Relaxed structures: PbGe3Te4

The Pb and Ge atoms of PbGe3Te4 were arranged in different patterns on the sites that they share. All patterns used one cell of 16 atoms with 8 of these sites, and the atoms and the lattice relaxed.

PbGe3Te4 (R3m), relaxed in HSE06 (VASP):
{"group": "R3m", "cell": {"a": 8.579, "c": 11.434}, "sites": [["Ge", "9b", 0.0028, 0.5014, 0.9945], ["Pb", "3a", 0, 0, 0.0154], ["Te", "3a", 0, 0, 0.5366], ["Te", "9b", 0.1722, 0.3445, 0.8703]]}

PbGe3Te4 (R3m), relaxed in PBEsol (VASP):
{"group": "R3m", "cell": {"a": 8.552, "c": 10.948}, "sites": [["Ge", "9b", 0.0014, 0.5007, 0.9997], ["Pb", "3a", 0, 0, 0.0132], ["Te", "3a", 0, 0, 0.5346], ["Te", "9b", 0.1719, 0.3438, 0.8664]]}

PbGe3Te4 (R3m), relaxed in r2SCAN (VASP):
{"group": "R3m", "cell": {"a": 8.587, "c": 11.646}, "sites": [["Ge", "9b", 0.0028, 0.5014, 0.9926], ["Pb", "3a", 0, 0, 0.0155], ["Te", "3a", 0, 0, 0.5384], ["Te", "9b", 0.1722, 0.3443, 0.8716]]}

PbGe3Te4 (Pm), relaxed in HSE06 (VASP):
{"group": "Pm", "cell": {"a": 7.436, "b": 4.269, "c": 7.851, "beta": 108.43}, "sites": [["Ge", "1a", 0.9897, 0, 0.9729], ["Ge", "1b", 0.4971, 0.5, 0.9855], ["Ge", "1b", 0.9964, 0.5, 0.5035], ["Pb", "1a", 0.4896, 0, 0.4708], ["Te", "1a", 0.2174, 0, 0.6971], ["Te", "1a", 0.729, 0, 0.1742], ["Te", "1b", 0.2219, 0.5, 0.1661], ["Te", "1b", 0.751, 0.5, 0.7064]]}

PbGe3Te4 (Pm), relaxed in PBEsol (VASP):
{"group": "Pm", "cell": {"a": 7.406, "b": 4.25, "c": 7.611, "beta": 108.88}, "sites": [["Ge", "1a", 0.9871, 0, 0.9681], ["Ge", "1b", 0.4961, 0.5, 0.9831], ["Ge", "1b", 0.9954, 0.5, 0.494], ["Pb", "1a", 0.4869, 0, 0.4671], ["Te", "1a", 0.219, 0, 0.7012], ["Te", "1a", 0.7337, 0, 0.1806], ["Te", "1b", 0.2207, 0.5, 0.1715], ["Te", "1b", 0.7531, 0.5, 0.7108]]}

PbGe3Te4 (Pm), relaxed in r2SCAN (VASP):
{"group": "Pm", "cell": {"a": 7.445, "b": 4.277, "c": 7.978, "beta": 108.22}, "sites": [["Ge", "1a", 0.9907, 0, 0.9765], ["Ge", "1b", 0.4979, 0.5, 0.9863], ["Ge", "1b", 0.9972, 0.5, 0.5078], ["Pb", "1a", 0.4906, 0, 0.473], ["Te", "1a", 0.217, 0, 0.6945], ["Te", "1a", 0.7271, 0, 0.1706], ["Te", "1b", 0.2222, 0.5, 0.1636], ["Te", "1b", 0.7495, 0.5, 0.7041]]}

PbGe3Te4 (Cm), relaxed in HSE06 (VASP):
{"group": "Cm", "cell": {"a": 12.396, "b": 8.586, "c": 4.451, "beta": 93.12}, "sites": [["Ge", "2a", 0.4918, 0.5, 0.0275], ["Ge", "4b", 0.2488, 0.254, 0.5107], ["Pb", "2a", 0.49, 0, 0.0428], ["Te", "2a", 0.2235, 0, 0.0958], ["Te", "2a", 0.2394, 0.5, 0.0875], ["Te", "4b", 0.4749, 0.266, 0.5782]]}

PbGe3Te4 (Cm), relaxed in PBEsol (VASP):
{"group": "Cm", "cell": {"a": 12.217, "b": 8.551, "c": 4.338, "beta": 91.54}, "sites": [["Ge", "2a", 0.4906, 0.5, 0.0429], ["Ge", "4b", 0.2466, 0.2523, 0.5169], ["Pb", "2a", 0.4899, 0, 0.0472], ["Te", "2a", 0.2236, 0, 0.0841], ["Te", "2a", 0.2407, 0.5, 0.0793], ["Te", "4b", 0.4771, 0.2675, 0.5722]]}

PbGe3Te4 (Cm), relaxed in r2SCAN (VASP):
{"group": "Cm", "cell": {"a": 12.486, "b": 8.598, "c": 4.513, "beta": 94.01}, "sites": [["Ge", "2a", 0.4931, 0.5, 0.0192], ["Ge", "4b", 0.2496, 0.2548, 0.5068], ["Pb", "2a", 0.4904, 0, 0.0414], ["Te", "2a", 0.223, 0, 0.1015], ["Te", "2a", 0.2382, 0.5, 0.0915], ["Te", "4b", 0.474, 0.265, 0.5822]]}
